Computed properties of La4Ni4Fe3RuAl8 (I-42m)

This crystal was built from LaNiRuSn2 (P4/nmm) by replacing Sn by Al, then replacing 75% of the Ru by Fe in an ordered pattern.

How was it computed?
Structure relaxed by PBEsol in the program VASP. Relaxed separately: the machine-learned potential SevenNet-l3i5.

Computing times, on virtual CPUs of a shared Intel Xeon server
Method | k-points | One run
PBEsol (VASP) | 6×6×6 | not given
SevenNet-l3i5 | n/a | 1 s on 1 CPU
PBEsol+DMFT (w2dynamics) | 6×6×6 | 20 min on 12 CPUs
One run is the wall time to compute the 20-atom cell from scratch, at fixed geometry with those k-points, plus any analysis of its bands, orbitals and charges, which differs between methods. DMFT's k-points and times are for primitive cells, which can have fewer atoms, and one run covers its bands and all the iterations of its loop.

A machine-learned potential finds that this structure, once disturbed, distorts and gains at least 8 meV per atom. The spins were started parallel, and another order may lie lower.

What does the calculation predict?
Method | Formation energy (eV/atom) | Spin moment per atom (μB) | Volume per atom (Å³) | Bulk modulus (GPa)
PBEsol | −0.365 | 0.13 | 17.37 | n/a
SevenNet-l3i5 | −0.454 | n/a | 17.58 | 97

It has no band gap in PBEsol. Dynamical mean-field theory (PBEsol+DMFT in w2dynamics; U = 6.6 eV and J = 0.82 eV on Fe d; U = 8.5 eV and J = 0.93 eV on Ni d; U = 4.7 eV and J = 0.62 eV on Ru d; no 4f states) describes the paramagnet at 600 K. Such results depend on U and J. The paramagnet is a metal whose quasiparticles are damped, so its mass enhancement is rough. It has a mass enhancement of 1.7 and unscreened d moments of up to 1.1 μB.

What is known of its stability?
At 0 K, SevenNet-l3i5 finds no imaginary vibration in a supercell of 80 atoms.

Where are the atoms?
The crystal is tetragonal (I-42m). Its primitive cell in POSCAR format:
La4Ni4Fe3RuAl8
1.0
-4.2312 4.2312 0
-4.2312 -4.2312 0
4.2312 0 9.7033
Ni Fe Ru Al La
4 3 1 8 4
Direct
0.0633 0.0627 0.626
0.5627 0.5633 0.626
0.4373 0.9373 0.374
0.9367 0.4367 0.374
0 0 0
0.5 0.5 0
0 0.5 0
0.5 0 0
0.25 0.25 0.5
0.75 0.75 0.5
0.2494 0.7494 0.4988
0.7506 0.2506 0.5012
0.1848 0.1939 0.8786
0.6939 0.6848 0.8786
0.3061 0.8061 0.1214
0.8152 0.3152 0.1214
0.8644 0.8693 0.2337
0.3693 0.3644 0.2337
0.6307 0.1307 0.7663
0.1356 0.6356 0.7663